Monoclinic LiAgF from first principles

This crystal was derived from Ag2F (P-3m1) by making a 1 + 1 superlattice of Ag and Li (11-20) planes.

The geometry is from PBEsol (VASP, 520 eV cutoff) under symmetry constraints.

Computing times, on virtual CPUs of a shared server
Method | k-points | One run
PBEsol (VASP) | 13×7×7 | 4 min on 1 CPU
SCAN (VASP) | 13×7×7 | 5.3 min on 4 CPUs
One run is the wall time to compute the 6-atom cell from scratch, at fixed geometry with those k-points, plus any analysis of its bands, orbitals and charges, which differs between methods.

An atom moved by 1.0 Å as the cell relaxed, so its bonds may not be those that it was built with. A machine-learned potential finds that this structure, once disturbed, distorts and gains at least 156 meV per atom. The density of states is a broadened average over interpolated bands, and can be 20% or more from the value at the Fermi level itself.

The crystal is monoclinic, P2/m (No. 10), with a = 5.030 Å, b = 2.769 Å, c = 5.651 Å, β = 98.9°. Its sites are F 1a (0, 0, 0), 1e (1/2, 1/2, 0); Li 2m (0.714, 0, 0.141); Ag 2n (0.232, 1/2, 0.399).

Property | PBEsol
Formation energy (eV/atom) | −1.520
Volume per atom (Å³) | 12.96
Density of states within 0.4 eV of E_F (states/eV per atom) | 0.09

It has no band gap in PBEsol, and the states at the Fermi level are mainly Ag s and Ag p. The machine-learned potential SevenNet-0 has no result, as it relaxes the crystal to another structure.